Relaxed structures: YOCl

Biaxial strain was applied to YOCl in the (110) plane. Positive strain is tensile. The atoms and the rest of the lattice relaxed, so that the only stress is the imposed one.

YOCl (P4/nmm), +1.5% biaxial strain in the (110) plane, relaxed in PBE (VASP):
{"group": "Cmme", "cell": {"a": 5.482, "b": 5.611, "c": 6.858}, "sites": [["Cl", "4g", 0, 0.25, 0.6327], ["O", "4a", 0.25, 0, 0], ["Y", "4g", 0, 0.25, 0.1625]]}

YOCl (P4/nmm), +3% biaxial strain in the (110) plane, relaxed in PBE (VASP):
{"group": "Cmme", "cell": {"a": 5.439, "b": 5.694, "c": 6.959}, "sites": [["Cl", "4g", 0, 0.25, 0.6364], ["O", "4a", 0.25, 0, 0], ["Y", "4g", 0, 0.25, 0.1595]]}

YOCl (P4/nmm), +4.5% biaxial strain in the (110) plane, relaxed in PBE (VASP):
{"group": "Cmme", "cell": {"a": 5.4, "b": 5.777, "c": 7.061}, "sites": [["Cl", "4g", 0, 0.25, 0.6408], ["O", "4a", 0.25, 0, 0], ["Y", "4g", 0, 0.25, 0.1563]]}

YOCl (P4/nmm), +4.5% biaxial strain in the (110) plane, other dimensions held, relaxed in PBE (VASP):
{"group": "Cmme", "cell": {"a": 5.528, "b": 5.777, "c": 7.061}, "sites": [["Cl", "4g", 0, 0.25, 0.6419], ["O", "4a", 0.25, 0, 0], ["Y", "4g", 0, 0.25, 0.1538]]}
